Relaxed structures: MgSiO3

In MgSiO3, every Si atom was replaced by Ge or Sn. Each began in the structure of MgSiO3, and the atoms and the lattice relaxed within its symmetry.

MgGeO3 (C2/m), relaxed in PBE:
{"group": "C2/m", "cell": {"a": 12.879, "b": 3.067, "c": 5.845, "beta": 101.57}, "sites": [["Ge", "4i", 0.0957, 0, 0.7979], ["Mg", "4i", 0.1589, 0.5, 0.3203], ["O", "4i", 0.0152, 0.5, 0.7466], ["O", "4i", 0.155, 0, 0.0914], ["O", "4i", 0.1713, 0, 0.5767]]}

MgGeO3 (C2/m), held on the lattice of MgSiO3, relaxed in PBE:
{"group": "C2/m", "cell": {"a": 12.814, "b": 2.919, "c": 5.635, "beta": 99.96}, "sites": [["Ge", "4i", 0.0919, 0, 0.795], ["Mg", "4i", 0.1631, 0.5, 0.3186], ["O", "4i", 0.008, 0.5, 0.7449], ["O", "4i", 0.1585, 0, 0.0851], ["O", "4i", 0.1714, 0, 0.5737]]}
